Relaxed structures: TiS2

Hydrostatic pressure was applied to TiS2. The atoms and the lattice relaxed at each pressure.

TiS2 (R-3m), unstable to distortion according to a learned potential, relaxed in r2SCAN+D3(BJ) (VASP):
{"group": "R-3m", "cell": {"a": 3.404, "c": 18.67}, "sites": [["S", "6c", 0, 0, 0.4086], ["Ti", "3a", 0, 0, 0]]}

TiS2 (R-3m), unstable to distortion according to a learned potential, relaxed in rev-vdW-DF2 (VASP):
{"group": "R-3m", "cell": {"a": 3.385, "c": 18.617}, "sites": [["S", "6c", 0, 0, 0.4099], ["Ti", "3a", 0, 0, 0]]}

TiS2 (R-3m), unstable to distortion according to a learned potential, relaxed in BEEF-vdW (VASP):
{"group": "R-3m", "cell": {"a": 3.429, "c": 19.565}, "sites": [["S", "6c", 0, 0, 0.4057], ["Ti", "3a", 0, 0, 0]]}

TiS2 (R-3m), unstable to distortion according to a learned potential, relaxed in LDA (SIESTA):
{"group": "R-3m", "cell": {"a": 3.335, "c": 18.017}, "sites": [["S", "6c", 0, 0, 0.4121], ["Ti", "3a", 0, 0, 0]]}

TiS2 (R-3m), at 1 GPa, relaxed in r2SCAN+D3(BJ) (VASP):
{"group": "R-3m", "cell": {"a": 3.389, "c": 18.308}, "sites": [["S", "6c", 0, 0, 0.4101], ["Ti", "3a", 0, 0, 0]]}

TiS2 (R-3m), at 1 GPa, relaxed in rev-vdW-DF2 (VASP):
{"group": "R-3m", "cell": {"a": 3.37, "c": 18.259}, "sites": [["S", "6c", 0, 0, 0.4115], ["Ti", "3a", 0, 0, 0]]}

TiS2 (R-3m), at 1 GPa, relaxed in BEEF-vdW (VASP):
{"group": "R-3m", "cell": {"a": 3.41, "c": 18.919}, "sites": [["S", "6c", 0, 0, 0.4083], ["Ti", "3a", 0, 0, 0]]}

TiS2 (R-3m), at 1 GPa, relaxed in LDA (SIESTA):
{"group": "R-3m", "cell": {"a": 3.324, "c": 17.641}, "sites": [["S", "6c", 0, 0, 0.4137], ["Ti", "3a", 0, 0, 0]]}

TiS2 (R-3m), at 2 GPa, relaxed in r2SCAN+D3(BJ) (VASP):
{"group": "R-3m", "cell": {"a": 3.374, "c": 18.045}, "sites": [["S", "6c", 0, 0, 0.4113], ["Ti", "3a", 0, 0, 0]]}

TiS2 (R-3m), at 2 GPa, relaxed in rev-vdW-DF2 (VASP):
{"group": "R-3m", "cell": {"a": 3.356, "c": 17.956}, "sites": [["S", "6c", 0, 0, 0.4128], ["Ti", "3a", 0, 0, 0]]}

TiS2 (R-3m), at 2 GPa, relaxed in BEEF-vdW (VASP):
{"group": "R-3m", "cell": {"a": 3.393, "c": 18.544}, "sites": [["S", "6c", 0, 0, 0.4099], ["Ti", "3a", 0, 0, 0]]}

TiS2 (R-3m), at 2 GPa, relaxed in LDA (SIESTA):
{"group": "R-3m", "cell": {"a": 3.313, "c": 17.362}, "sites": [["S", "6c", 0, 0, 0.415], ["Ti", "3a", 0, 0, 0]]}

TiS2 (R-3m), at 3 GPa, relaxed in r2SCAN+D3(BJ) (VASP):
{"group": "R-3m", "cell": {"a": 3.36, "c": 17.836}, "sites": [["S", "6c", 0, 0, 0.4123], ["Ti", "3a", 0, 0, 0]]}

TiS2 (R-3m), at 3 GPa, relaxed in rev-vdW-DF2 (VASP):
{"group": "R-3m", "cell": {"a": 3.344, "c": 17.69}, "sites": [["S", "6c", 0, 0, 0.4139], ["Ti", "3a", 0, 0, 0]]}

TiS2 (R-3m), at 3 GPa, relaxed in BEEF-vdW (VASP):
{"group": "R-3m", "cell": {"a": 3.377, "c": 18.272}, "sites": [["S", "6c", 0, 0, 0.4112], ["Ti", "3a", 0, 0, 0]]}

TiS2 (R-3m), at 3 GPa, relaxed in LDA (SIESTA):
{"group": "R-3m", "cell": {"a": 3.303, "c": 17.149}, "sites": [["S", "6c", 0, 0, 0.4159], ["Ti", "3a", 0, 0, 0]]}

TiS2 (R-3m), at 4 GPa, relaxed in r2SCAN+D3(BJ) (VASP):
{"group": "R-3m", "cell": {"a": 3.348, "c": 17.647}, "sites": [["S", "6c", 0, 0, 0.4132], ["Ti", "3a", 0, 0, 0]]}

TiS2 (R-3m), at 4 GPa, relaxed in rev-vdW-DF2 (VASP):
{"group": "R-3m", "cell": {"a": 3.333, "c": 17.464}, "sites": [["S", "6c", 0, 0, 0.4149], ["Ti", "3a", 0, 0, 0]]}

TiS2 (R-3m), at 4 GPa, relaxed in BEEF-vdW (VASP):
{"group": "R-3m", "cell": {"a": 3.363, "c": 18.053}, "sites": [["S", "6c", 0, 0, 0.4122], ["Ti", "3a", 0, 0, 0]]}

TiS2 (R-3m), at 4 GPa, relaxed in LDA (SIESTA):
{"group": "R-3m", "cell": {"a": 3.294, "c": 16.978}, "sites": [["S", "6c", 0, 0, 0.4167], ["Ti", "3a", 0, 0, 0]]}
